Relaxed structures: ZrMn2B2

One point defect at a time was put into ZrMn2B2: Zr vacancy; B interstitial. The perfect cell has 25 atoms. Its lattice was held, and the atoms relaxed.

A neutral Zr vacancy in ZrMn2B2 (I4/mmm), 25-atom cell, spin-polarized, relaxed in r2SCAN:
{"group": "I4/m", "cell": {"a": 7.704, "c": 9.232}, "sites": [["B", "4e", 0, 0, 0.3989], ["B", "16i", 0.1038, 0.3072, 0.1014], ["Mn", "4d", 0, 0.5, 0.25], ["Mn", "16i", 0.0982, 0.8026, 0.2457], ["Zr", "8h", 0.1025, 0.3004, 0.5]]}

A neutral Zr vacancy in ZrMn2B2 (I4/mmm), 25-atom cell, spin-polarized, relaxed in PBEsol:
{"group": "I4/m", "cell": {"a": 7.541, "c": 9.172}, "sites": [["B", "4e", 0, 0, 0.4006], ["B", "16i", 0.1032, 0.3028, 0.1019], ["Mn", "4d", 0, 0.5, 0.25], ["Mn", "16i", 0.0967, 0.8054, 0.247], ["Zr", "8h", 0.1026, 0.3009, 0.5]]}

A neutral B interstitial in ZrMn2B2 (I4/mmm), 25-atom cell, spin-polarized, relaxed in r2SCAN:
{"group": "I4", "cell": {"a": 7.704, "c": 9.232}, "sites": [["B", "2a", 0, 0, 0.0355], ["B", "2a", 0, 0, 0.2116], ["B", "2a", 0, 0, 0.3991], ["B", "8c", 0.0969, 0.2994, 0.6999], ["B", "8c", 0.1006, 0.3055, 0.8994], ["Mn", "4b", 0, 0.5, 0.0488], ["Mn", "8c", 0.0933, 0.7988, 0.5472], ["Mn", "8c", 0.1113, 0.7851, 0.0468], ["Zr", "2a", 0, 0, 0.7907], ["Zr", "8c", 0.1006, 0.3017, 0.2963]]}

A neutral B interstitial in ZrMn2B2 (I4/mmm), 25-atom cell, spin-polarized, relaxed in PBEsol:
{"group": "I4", "cell": {"a": 7.541, "c": 9.172}, "sites": [["B", "2a", 0, 0, 0.0299], ["B", "2a", 0, 0, 0.2065], ["B", "2a", 0, 0, 0.4003], ["B", "8c", 0.097, 0.2976, 0.7008], ["B", "8c", 0.1002, 0.304, 0.9003], ["Mn", "4b", 0, 0.5, 0.0489], ["Mn", "8c", 0.0939, 0.7965, 0.5476], ["Mn", "8c", 0.1124, 0.7792, 0.0469], ["Zr", "2a", 0, 0, 0.7904], ["Zr", "8c", 0.1001, 0.3012, 0.2963]]}
